Relaxed structures: SnSi3O8

In SnSi3O8, one Si atom in 6 (site 1 of 2) was replaced by B or Al. All runs used one cell of 24 atoms, in which the atoms and the lattice relaxed.

B substituting for Si (site 1 of 2) in SnSi3O8 (Cmmm), 1 in 6, spin-polarized, relaxed in LDA (VASP):
24
Lattice="0.0572 -6.0132 -0.0001 0 -0.0001 -6.1734 5.6927 2.9507 3.0868" pbc="T T T"
O 2.9 -3 -4.292
O 0.08 -3.057 -4.151
O 1.558 -4.769 -3.089
Si 1.622 -3.027 -3.09
Si 4.282 -3.026 -3.09
O 1.553 -1.294 -3.09
O 4.102 -1.24 -3.09
Si 2.778 0 -3.091
Sn 5.666 -0.028 -3.09
O 4.089 1.205 -3.09
O 0.08 -3.057 -2.029
O 5.703 -3.042 -2.01
O 2.9 -3 -1.888
O 2.635 -0.001 -1.334
O 1.576 -4.204 -0.003
Si 2.867 -3.01 -0.003
O 1.595 -1.783 -0.003
O 4.205 -1.66 -0.003
B 4.931 -0.507 -0.003
Si 1.553 0.034 -0.003
O 3.996 1.827 -0.003
Sn 5.643 2.837 -0.003
O 2.635 -0.001 1.328
O 5.703 -3.042 2.004

Al substituting for Si (site 1 of 2) in SnSi3O8 (Cmmm), 1 in 6, relaxed in LDA (VASP):
24
Lattice="0 -6.0456 0 0 0 -6.1806 5.6871 3.0228 3.0903" pbc="T T T"
O 2.853 -3.023 -4.284
O 0.1 -3.023 -4.197
O 1.571 -4.803 -3.09
Si 1.478 -3.023 -3.09
Si 4.21 -3.023 -3.09
O 1.571 -1.242 -3.09
O 4.102 -1.23 -3.09
Si 2.818 0 -3.09
O 4.102 1.23 -3.09
O 0.1 -3.023 -1.984
O 5.677 -3.023 -2.014
O 2.853 -3.023 -1.896
O 2.758 0 -1.255
O 1.595 -4.263 0
Sn 0.011 -3.023 0
Si 2.858 -3.023 0
Sn 5.672 -3.023 0
O 1.595 -1.782 0
O 4.087 -1.816 0
Si 1.483 0 0
Al 4.23 0 0
O 4.087 1.816 0
O 2.758 0 1.255
O 5.677 -3.023 2.014
